Relaxed structures: Zr2Pd2Cu2GaAl

In Zr2Pd2Cu2GaAl, a fraction x of the Al atoms was replaced by In. Every composition used one cell of 16 atoms with 2 of these sites, and the atoms and the lattice relaxed.

Zr2Pd2Cu2GaAl (P-4m2), relaxed in PBEsol (VASP):
{"group": "P-4m2", "cell": {"a": 4.42, "c": 6.341}, "sites": [["Al", "1d", 0, 0, 0.5], ["Cu", "2g", 0, 0.5, 0.2521], ["Ga", "1b", 0.5, 0.5, 0], ["Pd", "2g", 0, 0.5, 0.7464], ["Zr", "1a", 0, 0, 0], ["Zr", "1c", 0.5, 0.5, 0.5]]}

Zr4Pd4Cu4Ga2AlIn (I-42m), relaxed in PBEsol (VASP):
{"group": "I-42m", "cell": {"a": 6.278, "c": 12.817}, "sites": [["Al", "2b", 0, 0, 0.5], ["Cu", "8i", 0.2325, 0.2325, 0.6273], ["Ga", "4d", 0, 0.5, 0.25], ["In", "2a", 0, 0, 0], ["Pd", "8i", 0.2338, 0.2338, 0.3725], ["Zr", "4c", 0, 0.5, 0], ["Zr", "4e", 0, 0, 0.2413]]}

Zr2Pd2Cu2GaIn (P-4m2), relaxed in r2SCAN (VASP):
{"group": "P-4m2", "cell": {"a": 4.506, "c": 6.474}, "sites": [["Cu", "2g", 0, 0.5, 0.2367], ["Ga", "1b", 0.5, 0.5, 0], ["In", "1d", 0, 0, 0.5], ["Pd", "2g", 0, 0.5, 0.7635], ["Zr", "1a", 0, 0, 0], ["Zr", "1c", 0.5, 0.5, 0.5]]}

Zr2Pd2Cu2GaIn (P-4m2), relaxed in PBEsol (VASP):
{"group": "P-4m2", "cell": {"a": 4.475, "c": 6.428}, "sites": [["Cu", "2g", 0, 0.5, 0.2367], ["Ga", "1b", 0.5, 0.5, 0], ["In", "1d", 0, 0, 0.5], ["Pd", "2g", 0, 0.5, 0.7631], ["Zr", "1a", 0, 0, 0], ["Zr", "1c", 0.5, 0.5, 0.5]]}
